Crystal record: Pt2VNiGe2 (P-4m2)

Pt2VNiGe2 was modelled from PtNiGe (P4/nmm) by replacing 50% of the Ni by Pd in an ordered pattern, then replacing Pd by V.

How was it computed?
PBEsol: plane-wave DFT (Quantum ESPRESSO), gave the structure
MACE-MPA-0: machine-learned potential, relaxed for itself
v2-sregTM: meta-GGA DFT (VASP), at the PBEsol geometry
r2SCAN: meta-GGA DFT (VASP), relaxed for itself

Computing times, on virtual CPUs of a shared Intel Xeon server
Method | k-points | One run
PBEsol (Quantum ESPRESSO) | 10×10×6 | 3 min on 8 CPUs
v2-sregTM (VASP) | 10×10×6 | not given
r2SCAN (VASP) | 10×10×6 | not given
MACE-MPA-0 | n/a | under 1 s on 1 CPU
One run is the wall time to compute the 6-atom cell from scratch, at fixed geometry with those k-points, plus any analysis of its bands, orbitals and charges, which differs between methods.

A machine-learned potential finds that this structure, once disturbed, distorts and gains at least 44 meV per atom. v2-sregTM is a simplified and regularised form of Tao and Mo's meta-GGA. The density of states is a broadened average over interpolated bands, and can be 20% or more from the value at the Fermi level itself. Bulk Pt2VNiGe2 was computed with parallel spins. At its relaxed geometry under PBEsol, one antiparallel start ends about 15 meV per magnetic atom higher, and no other order was tried.

What does the calculation predict?
Formation energy (eV/atom): PBEsol gives −0.270, MACE-MPA-0 gives −0.320
Spin moment per atom (μB): PBEsol gives 0.30, v2-sregTM gives 0.36, r2SCAN gives 0.47
Volume per atom (Å³): PBEsol gives 14.57, MACE-MPA-0 gives 14.65
Density of states at E_F (states/eV per atom): PBEsol gives 0.98, v2-sregTM gives 0.88, r2SCAN gives 0.67

It has no band gap in PBEsol.

What is known of its stability?
At 0 K, MACE-MPA-0 finds it unstable against strain.

Where are the atoms?
data_Pt2VNiGe2
_symmetry_space_group_name_H-M 'P-4m2'
_symmetry_Int_Tables_number 115
_cell_length_a 3.765
_cell_length_b 3.765
_cell_length_c 6.169
_cell_angle_alpha 90
_cell_angle_beta 90
_cell_angle_gamma 90
loop_
_atom_site_label
_atom_site_fract_x
_atom_site_fract_y
_atom_site_fract_z
V1 0 0 0
Ni1 0.5 0.5 0
Ge1 0.5 0 0.2983
Pt1 0 0.5 0.2947